Computed properties of Zr2Ti2VN5 (Immm)

The starting structure is that of TiN (Fm-3m), with 2/5 of the Ti replaced by Zr and 1/5 of the Ti replaced by V in one ordered arrangement.

The DFT code relaxed the cell in PBE, with the DFT code's soft PAW datasets, plane waves to 420 eV, Gaussian smearing of 0.1 eV. A copy was also relaxed with the machine-learned potential PET-OMat-S.

Computing times, on virtual CPUs of a shared Intel Xeon (Granite Rapids) server
Method | k-points | One run
PBE | 10×10×10 | 48 s on 16 CPUs
PET-OMat-S | n/a | under 1 s on 1 CPU
One run is the wall time to compute the 10-atom cell from scratch, at fixed geometry with those k-points, plus any analysis of its bands, orbitals and charges, which differs between methods.

The density of states is a broadened average over interpolated bands, and can be 20% or more from the value at the Fermi level itself. Bulk Zr2Ti2VN5 was computed with parallel spins. At its relaxed geometry under PBE, the lower of two antiparallel starts ends about 70 meV per magnetic atom lower, so the moment, gap and stability given are not the ground state's.

The crystal is orthorhombic, Immm (No. 71), with a = 3.100 Å, b = 4.412 Å, c = 15.528 Å. Its sites are N 4j (0, 1/2, 0.2057), 4j (1/2, 0, 0.1001), 2d (0, 1/2, 0); Ti 4i (0, 0, 0.2014); V 2a (0, 0, 0); Zr 4i (0, 0, 0.3988).

At 0 K, PET-OMat-S finds it unstable, with imaginary vibration in a supercell of 80 atoms (down to 183i cm⁻¹).

Formation energy (eV/atom): PBE gives −1.499, PET-OMat-S gives −1.579
Spin moment per atom (μB): PBE gives 0.16
Volume per atom (Å³): PBE gives 10.62, PET-OMat-S gives 10.63
Bulk modulus (GPa): PET-OMat-S gives 242
Density of states at E_F (states/eV per atom): PBE gives 0.51

It has no band gap in PBE, and the states at the Fermi level are mainly Ti d and V d.